Relaxed structures: GaP

One point defect at a time was put into GaP: P vacancy; Ga vacancy; P interstitial. The perfect cell has 32 atoms. Its lattice was held, and the atoms relaxed.

A neutral P interstitial in GaP (F-43m), 32-atom cell, spin-polarized, relaxed in PBEsol (VASP):
33
Lattice="5.4352 -5.4352 5.4352 5.4352 -5.4352 -5.4352 5.4352 5.4352 -5.4352" pbc="T T T"
Ga 10.852 -2.692 -8.135
P 12.228 -3.996 -6.748
P 9.453 -1.415 -6.735
Ga 10.864 -5.322 -5.375
Ga 10.816 -0.089 -5.369
Ga 8.142 2.696 -5.424
Ga 8.036 -2.728 -5.318
P 14.802 -4.307 -4.156
P 6.911 -0.969 -4.194
P 12.176 -6.775 -4.085
P 6.792 4.059 -4.074
P 9.466 -4.062 -4.014
P 5.942 -4.042 -3.225
Ga 10.861 -2.704 -2.751
Ga 10.904 -8.139 -2.708
Ga 8.246 -5.564 -2.668
Ga 13.522 -5.524 -2.663
Ga 5.465 -1.94 -2.747
Ga 8.22 0.179 -2.667
P 12.232 -4.016 -1.417
P 9.441 -1.403 -1.445
P 12.167 -9.497 -1.313
P 9.598 -6.838 -1.288
P 3.971 -1.172 -1.254
P 6.873 -4.307 -1.214
Ga 10.82 -5.256 -0.067
Ga 10.82 -0.129 -0.093
Ga 8.089 -2.68 -0.014
Ga 8.167 -8.115 0.064
P 6.803 -6.775 1.412
P 4.135 -4.016 1.356
P 9.465 -3.996 1.36
Ga 8.092 -5.322 2.724
